Relaxed structures: NaBF4

In NaBF4, every B atom was replaced by P, Ga or As. Each began in the structure of NaBF4, and the atoms and the lattice relaxed within its symmetry.

NaBF4 (Cmcm), relaxed in PBE+D3(BJ) (GPAW):
{"group": "Cmcm", "cell": {"a": 6.819, "b": 6.212, "c": 6.828}, "sites": [["B", "4c", 0, 0.1546, 0.75], ["F", "8f", 0, 0.2885, 0.5824], ["F", "8g", 0.1682, 0.0221, 0.75], ["Na", "4c", 0, 0.3475, 0.25]]}

NaPF4 (Cmcm), relaxed in r2SCAN (GPAW):
{"group": "Cmcm", "cell": {"a": 7.866, "b": 6.488, "c": 7.114}, "sites": [["F", "8f", 0, 0.3027, 0.5792], ["F", "8g", 0.2206, 0.16, 0.75], ["Na", "4c", 0, 0.3514, 0.25], ["P", "4c", 0, 0.1326, 0.75]]}

NaPF4 (Cmcm), relaxed in PBE+D3(BJ) (SIESTA):
{"group": "Cmcm", "cell": {"a": 7.927, "b": 6.492, "c": 7.107}, "sites": [["F", "8f", 0, 0.2968, 0.5769], ["F", "8g", 0.2222, 0.1426, 0.75], ["Na", "4c", 0, 0.3545, 0.25], ["P", "4c", 0, 0.121, 0.75]]}

NaPF4 (Cmcm), held on the lattice of NaBF4, relaxed in PBEsol (VASP):
{"group": "Cmcm", "cell": {"a": 6.83, "b": 6.17, "c": 6.835}, "sites": [["F", "8f", 0, 0.2868, 0.5776], ["F", "8g", 0.2399, 0.1062, 0.75], ["Na", "4c", 0, 0.3005, 0.25], ["P", "4c", 0, 0.1038, 0.75]]}

NaPF4 (Cmcm), held on the lattice of NaBF4, relaxed in r2SCAN (GPAW):
{"group": "Cmcm", "cell": {"a": 6.778, "b": 6.079, "c": 6.772}, "sites": [["F", "8f", 0, 0.2937, 0.5762], ["F", "8g", 0.2389, 0.1138, 0.75], ["Na", "4c", 0, 0.3048, 0.25], ["P", "4c", 0, 0.107, 0.75]]}

NaPF4 (Cmcm), held on the lattice of NaBF4, relaxed in PBE+D3(BJ) (SIESTA):
{"group": "Cmcm", "cell": {"a": 6.82, "b": 6.13, "c": 6.842}, "sites": [["F", "8f", 0, 0.2864, 0.5767], ["F", "8g", 0.2435, 0.0895, 0.75], ["Na", "4c", 0, 0.3017, 0.25], ["P", "4c", 0, 0.0979, 0.75]]}
